TeAsBr (P3m1)

This crystal was derived from TeAsI (P3m1) by replacing I by Br.

How was it computed?
We optimised the atoms and lattice with plane-wave HSE06+D3 in VASP, keeping the symmetry. We then ran RPA@r2SCAN (VASP) on the result. For comparison we relaxed it with r2SCAN+D3(BJ) (VASP).

Computing times, on virtual CPUs of a shared AMD EPYC server
Method | k-points | One run
HSE06+D3 (VASP) | 7×7×4 | not given
r2SCAN+D3(BJ) (VASP) | 8×8×4 | not given
TASK (GPAW) | 8×8×4 | 48 s on 2 CPUs
r2SCAN+D3(BJ) (GPAW) | 8×8×4 | 91 s on 2 CPUs
DD-r2SCANH (VASP) | 5×5×3 | not given
G0W0@r2SCAN (VASP) | 7×7×4 | not given
evGW0@r2SCAN (VASP) | 4×4×2 | not given
RPA@r2SCAN (VASP) | n/a | not given
One run is the wall time to compute the 3-atom cell from scratch, at fixed geometry with those k-points, plus any analysis of its bands, orbitals and charges, which differs between methods. One run of DD-r2SCANH (VASP) leaves out the run for its permittivity. Semilocal runs correct the energies, forces and stresses of HSE06+D3 (VASP) for a coarse k-mesh, and a single run's time leaves them out. The RPA's time for a cell covers about twenty starts of its program, on the primitive cell and several k-meshes, which count as one run.

Spin-orbit coupling is left out of the properties listed below, though the crystal holds Te. The formation energy's elemental references include the Br2 molecule. The RPA's numerical error is about 5 meV per atom in a crystal with a clear gap and 15 in one without, or at times three times that, so it doesn't resolve smaller differences. HSE06+D3 (VASP): In tests on layered crystals, this functional mostly had a layer's own lattice within 1%, but put the layers 2 to 3% too far apart.

Where are the atoms?
Trigonal, P3m1 (No. 156), with a = 3.923 Å, c = 6.443 Å
As 1a (0, 0, 0.992)
Te 1b (1/3, 2/3, 0.235)
Br 1c (2/3, 1/3, 0.720)

Te has 3 As at 2.75 Å.

What does the calculation predict?
Property | Method and value
Band gap (eV) | HSE06+D3 gives 1.50, r2SCAN+D3(BJ) gives 1.13
Formation energy (eV/atom) | r2SCAN+D3(BJ) gives −0.342, RPA@r2SCAN gives −0.277
Volume per atom (Å³) | HSE06+D3 gives 28.63, r2SCAN+D3(BJ) gives 28.65
Harmonic-mean electron mass (m_e) | HSE06+D3 gives 0.223, r2SCAN+D3(BJ) gives 0.249
Harmonic-mean hole mass (m_e) | HSE06+D3 gives 0.69, r2SCAN+D3(BJ) gives 0.65

The self-consistent evGW0@r2SCAN in the program VASP gives a band gap of 1.73 eV. PBEsol+D3(BJ) in the program GPAW disagrees on the volume per atom, giving 26.16 Å³.

What is known of its stability?
At 0 K, rev-vdW-DF2 in the program VASP finds no imaginary vibration at the zone centre.